Computed properties of AlB2N2As (P3m1)

The starting structure is that of BN (F-43m), with 1/3 of the N replaced by As and 1/3 of the B replaced by Al in one ordered arrangement.

The geometry is from r2SCAN (VASP, 520 eV cutoff) under symmetry constraints. Single-point runs followed with the hybrid HSE06 (VASP). Values from PBEsol (VASP) follow a separate relaxation.

Computing times, on virtual CPUs of a shared Intel Xeon server
Method | k-points | One run
r2SCAN (VASP) | 14×14×5 | 1.8 min on 1 CPU
PBEsol (VASP) | 14×14×5 | 42 s on 1 CPU
OFR2 (VASP) | 14×14×5 | 54 s on 1 CPU
rSCAN (VASP) | 14×14×5 | 2.4 min on 1 CPU
HSE06 (VASP) | 14×14×6 | 11 min on 16 CPUs
RPA@r2SCAN (VASP) | n/a | 27 min on 8 CPUs
One run is the wall time to compute the 6-atom cell from scratch, at fixed geometry with those k-points, plus any analysis of its bands, orbitals and charges, which differs between methods. HSE06 (VASP) takes its exact exchange from every second k-point along each axis. The RPA's time for a cell covers about twenty starts of its program, on the primitive cell and several k-meshes, which count as one run.

A machine-learned potential finds that this structure, once disturbed, distorts and gains at least 169 meV per atom. Optical values are for the mean permittivity over polarisations, from direct transitions, broadened by 0.1 eV or more, and lack excitons, local fields and phonons. They have a k-mesh of their own (28×28×10), which can leave them a few per cent off. The onset of absorption is not the band gap. In tests on known crystals, it was typically 23% too low in PBEsol and 8% too low in r2SCAN. Free electrons have Gaussian fillings of 0.2 eV here, and an assumed damping of 0.1 eV. In tests on transparent crystals, the index at 589 nm was typically 11% too high in PBEsol and 6% too high in r2SCAN. In tests on known metals, the reflectance of orange or red light was typically 5 points off, but up to 30 in coloured ones such as copper and gold.

The crystal is trigonal (P3m1). Its primitive cell in fractional coordinates:
a, b, c = 3.056, 3.057, 7.461 Å; α, β, γ = 90°, 90°, 120°
B 0 0 0.9789
B 0.3333 0.6667 0.3666
N 0.6667 0.3333 0.9137
N 0.3333 0.6667 0.578
Al 0.6667 0.3333 0.6594
As 0 0 0.2534

Property | r2SCAN | HSE06 | PBEsol
Band gap (eV) | 0.13 | 0.78 | 0.00
Formation energy (eV/atom) | −0.480 | n/a | −0.428
Volume per atom (Å³) | 10.06 | n/a | 10.01
Onset of strong absorption (10 per μm), in eV | 3.66 | n/a | n/a
Reflectance at 589 nm (%) | 21.0 | n/a | 22.0
Refractive index at 589 nm | 2.69 | n/a | 2.76

The r2SCAN gap is so narrow that the bands may be crossed or inverted.

At 0 K, the machine-learned potential PET-MAD-S 1.6 finds it unstable, with imaginary vibration in a supercell of 24 atoms (down to 135i cm⁻¹). The RPA's numerical error is about 5 meV per atom in a crystal with a clear gap and 15 in one without, or at times three times that, so it doesn't resolve smaller differences. In RPA@r2SCAN (VASP), at the r2SCAN geometry, this crystal's formation energy from the elements is −0.439 eV/atom.